Relaxed structures: AuAg3In

Biaxial strain was applied to AuAg3In in the (0001) plane. Positive strain is tensile. The atoms and the rest of the lattice relaxed, so that the only stress is the imposed one.

AuAg3In (R3m), relaxed in r2SCAN (VASP):
{"group": "R3m", "cell": {"a": 3.023, "c": 35.306}, "sites": [["Ag", "3a", 0, 0, 0.4031], ["Ag", "3a", 0, 0, 0.5972], ["Ag", "3a", 0, 0, 0.8009], ["Au", "3a", 0, 0, 0.199], ["In", "3a", 0, 0, 0.9999]]}

AuAg3In (R3m), relaxed in PBEsol (VASP):
{"group": "R3m", "cell": {"a": 2.98, "c": 34.947}, "sites": [["Ag", "3a", 0, 0, 0.4029], ["Ag", "3a", 0, 0, 0.5974], ["Ag", "3a", 0, 0, 0.8008], ["Au", "3a", 0, 0, 0.1989], ["In", "3a", 0, 0, 0]]}

AuAg3In (R3m), -1.5% biaxial strain in the (0001) plane, relaxed in r2SCAN (VASP):
{"group": "R3m", "cell": {"a": 2.977, "c": 35.972}, "sites": [["Ag", "3a", 0, 0, 0.1992], ["Ag", "3a", 0, 0, 0.4029], ["Ag", "3a", 0, 0, 0.5967], ["Au", "3a", 0, 0, 0.8011], ["In", "3a", 0, 0, 0]]}

AuAg3In (R3m), -0.75% biaxial strain in the (0001) plane, relaxed in r2SCAN (VASP):
{"group": "R3m", "cell": {"a": 3.0, "c": 35.62}, "sites": [["Ag", "3a", 0, 0, 0.1992], ["Ag", "3a", 0, 0, 0.4028], ["Ag", "3a", 0, 0, 0.5969], ["Au", "3a", 0, 0, 0.8011], ["In", "3a", 0, 0, 0]]}

AuAg3In (R3m), -0.75% biaxial strain in the (0001) plane, relaxed in PBEsol (VASP):
{"group": "R3m", "cell": {"a": 2.957, "c": 35.257}, "sites": [["Ag", "3a", 0, 0, 0.403], ["Ag", "3a", 0, 0, 0.5974], ["Ag", "3a", 0, 0, 0.8008], ["Au", "3a", 0, 0, 0.1989], ["In", "3a", 0, 0, 0]]}

AuAg3In (R3m), +0.75% biaxial strain in the (0001) plane, relaxed in r2SCAN (VASP):
{"group": "R3m", "cell": {"a": 3.045, "c": 35.029}, "sites": [["Ag", "3a", 0, 0, 0.1991], ["Ag", "3a", 0, 0, 0.4028], ["Ag", "3a", 0, 0, 0.597], ["Au", "3a", 0, 0, 0.801], ["In", "3a", 0, 0, 0.0001]]}

AuAg3In (R3m), +0.75% biaxial strain in the (0001) plane, relaxed in PBEsol (VASP):
{"group": "R3m", "cell": {"a": 3.002, "c": 34.668}, "sites": [["Ag", "3a", 0, 0, 0.1992], ["Ag", "3a", 0, 0, 0.4026], ["Ag", "3a", 0, 0, 0.5972], ["Au", "3a", 0, 0, 0.801], ["In", "3a", 0, 0, 0]]}

AuAg3In (R3m), +1.5% biaxial strain in the (0001) plane, relaxed in r2SCAN (VASP):
{"group": "R3m", "cell": {"a": 3.068, "c": 34.729}, "sites": [["Ag", "3a", 0, 0, 0.4029], ["Ag", "3a", 0, 0, 0.5972], ["Ag", "3a", 0, 0, 0.8009], ["Au", "3a", 0, 0, 0.1991], ["In", "3a", 0, 0, 0.9999]]}

AuAg3In (R3m), +1.5% biaxial strain in the (0001) plane, relaxed in PBEsol (VASP):
{"group": "R3m", "cell": {"a": 3.024, "c": 34.393}, "sites": [["Ag", "3a", 0, 0, 0.4028], ["Ag", "3a", 0, 0, 0.5974], ["Ag", "3a", 0, 0, 0.8009], ["Au", "3a", 0, 0, 0.199], ["In", "3a", 0, 0, 0.9999]]}

AuAg3In (R3m), +1.5% biaxial strain in the (0001) plane, other dimensions held, relaxed in r2SCAN (VASP):
{"group": "R3m", "cell": {"a": 3.068, "c": 35.303}, "sites": [["Ag", "3a", 0, 0, 0.4033], ["Ag", "3a", 0, 0, 0.5968], ["Ag", "3a", 0, 0, 0.8011], ["Au", "3a", 0, 0, 0.1989], ["In", "3a", 0, 0, 0.9998]]}

AuAg3In (R3m), +1.5% biaxial strain in the (0001) plane, other dimensions held, relaxed in PBEsol (VASP):
{"group": "R3m", "cell": {"a": 3.024, "c": 34.947}, "sites": [["Ag", "3a", 0, 0, 0.4031], ["Ag", "3a", 0, 0, 0.597], ["Ag", "3a", 0, 0, 0.801], ["Au", "3a", 0, 0, 0.1989], ["In", "3a", 0, 0, 0.9999]]}
